Computed properties of Rb2SrZn2Se3S (Cm)

This crystal was modelled from Cs2SrZn2S4 (C2/m) by replacing Cs by Rb, then replacing 75% of the S by Se in an ordered pattern.

How was it computed?
We optimised the atoms and lattice with plane-wave r2SCAN in VASP, keeping the symmetry. We then ran G0W0@HSE06 (VASP) on the result.

Computing times, on virtual CPUs of a shared Intel Xeon server
Method | k-points | One run
r2SCAN (VASP) | 6×4×6 | 3.7 min on 8 CPUs
revTPSS (VASP) | 6×4×6 | 9.1 min on 4 CPUs
DD-r2SCANH (VASP) | 4×2×4 | 4 min on 16 CPUs
HSE06 (VASP) | 4×2×4 | 3.2 min on 16 CPUs
G0W0@HSE06 (VASP) | 3×2×3 | 56 min on 16 CPUs
evGW0@r2SCAN (VASP) | 3×2×3 | 33 min on 16 CPUs
One run is the wall time to compute the 9-atom cell from scratch, at fixed geometry with those k-points, plus any analysis of its bands, orbitals and charges, which differs between methods. One run of DD-r2SCANH (VASP) leaves out the run for its permittivity.

The G0W0@HSE06 gap is rough, as its basis and k-mesh aren't fully converged. The formation energy's elemental references include the S8 molecule.

Where are the atoms?
The crystal is monoclinic (Cm). Its primitive cell in JSON:
{"lattice_angstrom": [[0.0, 4.1981, 0.0], [-2.9583, 0.0, 7.7928], [8.0803, -2.0991, -0.1447]], "species": ["S", "Se", "Se", "Se", "Zn", "Zn", "Sr", "Rb", "Rb"], "fractional": [[0.2101, 0.1432, 0.4201], [0.792, 0.8393, 0.5841], [0.475, 0.2471, 0.95], [0.5245, 0.7604, 0.0489], [0.3275, 0.0302, 0.655], [0.6734, 0.9709, 0.3468], [0.0042, 0.0071, 0.0085], [0.1247, 0.5556, 0.2494], [0.8686, 0.4463, 0.7372]]}

What does the calculation predict?
Property | Method and value
Band gap (eV) | r2SCAN gives 2.11, G0W0@HSE06 gives 3.36
Formation energy (eV/atom) | r2SCAN gives −1.399
Volume per atom (Å³) | r2SCAN gives 29.17
Harmonic-mean electron mass (m_e) | r2SCAN gives 0.271

In r2SCAN the gap is indirect; the valence edge is mainly Se p. The self-consistent evGW0@r2SCAN in the program VASP gives a band gap of 3.32 eV. HLE16 in the program VASP disagrees on the harmonic-mean electron mass, giving 0.434 m_e.

What is known of its stability?
At 0 K, the machine-learned potential MACE-MPA-0 finds no imaginary vibration in a supercell of 18 atoms. Its r2SCAN energy of mixing from Rb2SrZn2S4 and Rb2SrZn2Se4 in the C2/m structure is +10 meV/atom.